Relaxed structures: Ti4InC2Sb

Films of Ti4InC2Sb with (11-20) faces were cut to different thicknesses. Each has the bulk's composition, and bare surfaces. Indices refer to the conventional cell of the ordered crystal (P-6m2). The in-plane lattice was held at the bulk's, and all atoms relaxed.

The (11-20) surface of Ti4InC2Sb (P-6m2), 4.8 Å film, relaxed in PBE (Quantum ESPRESSO):
24
Lattice="13.7684 0 0 0 5.5222 0 0 0 16.1894" pbc="T T F"
Sb 0 1.327 6.05
In 6.884 2.519 6.484
Ti 2.305 2.866 6.565
Ti 11.463 2.866 6.565
C 3.249 4.634 6.635
C 10.52 4.634 6.635
Ti 4.406 0.748 6.7
Ti 9.362 0.748 6.7
Ti 2.049 0.047 8.095
Ti 11.72 0.047 8.095
C 3.293 1.834 8.095
C 10.476 1.834 8.095
Sb 0 3.619 8.095
Ti 4.418 3.709 8.095
Ti 9.35 3.709 8.095
In 6.884 5.26 8.095
Ti 4.406 0.748 9.49
Ti 9.362 0.748 9.49
Ti 2.305 2.866 9.625
Ti 11.463 2.866 9.625
C 3.249 4.634 9.555
C 10.52 4.634 9.555
In 6.884 2.519 9.705
Sb 0 1.327 10.139

The (11-20) surface of Ti4InC2Sb (P-6m2), 6.4 Å film, relaxed in PBE (Quantum ESPRESSO):
32
Lattice="13.7684 0 0 0 5.5222 0 0 0 17.784" pbc="T T F"
Sb 0 1.29 6.042
Ti 2.321 2.88 6.547
Ti 11.447 2.88 6.547
In 6.884 2.545 6.579
Ti 4.426 0.762 6.695
Ti 9.342 0.762 6.695
C 3.327 4.615 6.666
C 10.441 4.615 6.666
Sb 0 3.686 7.881
In 6.884 5.321 8.019
Ti 2.122 0.031 8.063
Ti 11.646 0.031 8.063
C 3.267 1.859 8.059
C 10.502 1.859 8.059
Ti 4.413 3.68 8.177
Ti 9.356 3.68 8.177
Ti 4.413 0.919 9.608
Ti 9.356 0.919 9.608
Ti 2.122 2.793 9.721
Ti 11.646 2.793 9.721
C 3.267 4.62 9.725
C 10.502 4.62 9.725
In 6.884 2.56 9.765
Sb 0 0.925 9.903
C 3.327 1.853 11.118
C 10.441 1.853 11.118
Ti 4.426 3.523 11.089
Ti 9.342 3.523 11.089
Ti 2.321 0.119 11.237
Ti 11.447 0.119 11.237
In 6.884 5.306 11.205
Sb 0 4.051 11.743

The (11-20) surface of Ti4InC2Sb (P-6m2), 8.0 Å film, relaxed in PBE (Quantum ESPRESSO):
40
Lattice="13.7684 0 0 0 5.5222 0 0 0 19.3787" pbc="T T F"
Sb 0 1.377 5.892
Ti 2.349 2.858 6.54
Ti 11.419 2.858 6.54
In 6.884 2.579 6.571
Ti 4.439 0.764 6.726
Ti 9.329 0.764 6.726
C 3.345 4.612 6.669
C 10.424 4.612 6.669
Sb 0 3.685 7.825
Ti 2.124 0.022 8.053
Ti 11.645 0.022 8.053
C 3.293 1.843 8.085
C 10.475 1.843 8.085
In 6.884 5.36 8.085
Ti 4.416 3.684 8.168
Ti 9.352 3.684 8.168
Sb 0 0.917 9.689
Ti 4.378 0.897 9.689
Ti 9.391 0.897 9.689
In 6.884 2.629 9.689
Ti 2.168 2.763 9.689
Ti 11.601 2.763 9.689
C 3.239 4.619 9.689
C 10.529 4.619 9.689
Ti 4.416 3.684 11.211
Ti 9.352 3.684 11.211
Ti 2.124 0.022 11.326
Ti 11.645 0.022 11.326
C 3.293 1.843 11.294
C 10.475 1.843 11.294
In 6.884 5.36 11.293
Sb 0 3.685 11.554
Ti 4.439 0.764 12.653
Ti 9.329 0.764 12.653
C 3.345 4.612 12.71
C 10.424 4.612 12.71
In 6.884 2.579 12.807
Ti 2.349 2.858 12.839
Ti 11.419 2.858 12.839
Sb 0 1.377 13.487
